Computed properties of CuAgGe2N2O2 (Pm)

This crystal was built from CuGeNO (Pmc21) by replacing 50% of the Cu by Ag in an ordered pattern.

Structure relaxed by r2SCAN in our DFT code. Also run on that structure: the hybrid HSE06 (VASP) and LDA+U (GPAW; U = 5.0 eV on Cu 3d). Relaxed separately: PBEsol (our DFT code).

Computing times, on virtual CPUs of a shared AMD EPYC server
Method | k-points | One run
r2SCAN (our DFT code) | 8×4×5 | 61 s on 1 CPU
PBEsol (our DFT code) | 8×4×5 | 39 s on 1 CPU
LDA+U (GPAW) | 8×4×5 | not given
mBEEF (VASP) | 8×4×5 | not given
r2SCAN+D3(BJ)-ATM (our DFT code) | 8×4×5 | 34 s on 1 CPU
HSE06 (VASP) | 4×2×3 | not given
DD-RSH-CAM (VASP) | 4×2×3 | not given
One run is the wall time to compute the 8-atom cell from scratch, at fixed geometry with those k-points, plus any analysis of its bands, orbitals and charges, which differs between methods. One run of DD-RSH-CAM (VASP) leaves out the run for its permittivity.

The crystal is monoclinic (Pm). Its primitive cell in POSCAR format:
CuAgGe2N2O2
1.0
3.0652 0 0
0 6.9544 -0.252
0 -0.1929 5.2435
N O Ag Cu Ge
2 2 1 1 2
Direct
0 0.2178 0.6816
0 0.7805 0.2282
0.5 0.4229 0.3164
0.5 0.5737 0.8316
0 0.0171 0.9733
0 0.9905 0.467
0.5 0.3576 0.6369
0.5 0.6399 0.1641

Ge has 2 N at 1.84 and 2 O at 1.76 to 1.77 Å.

Property | Method and value
Band gap (eV) | r2SCAN gives 1.16, HSE06 gives 2.24, PBEsol gives 0.78, LDA+U gives 1.02
Formation energy (eV/atom) | r2SCAN gives −0.584, PBEsol gives −0.529
Volume per atom (Å³) | r2SCAN gives 13.95, PBEsol gives 13.90
Mean static permittivity | r2SCAN gives 8.3, PBEsol gives 9.1
Bulk modulus (GPa) | PBEsol gives 72
Harmonic-mean electron mass (m_e) | r2SCAN gives 0.477, PBEsol gives 0.484
Harmonic-mean hole mass (m_e) | r2SCAN gives 1.08, PBEsol gives 1.03

In r2SCAN the gap is indirect; the valence edge is mainly N p and Cu d. The hybrid DD-RSH-CAM in the program VASP disagrees on the band gap, giving 3.02 eV.

At 0 K, r2SCAN finds no imaginary vibration at the zone centre. Its r2SCAN energy of mixing from CuGeNO and AgGeNO in the Pmc21 structure is −11 meV/atom.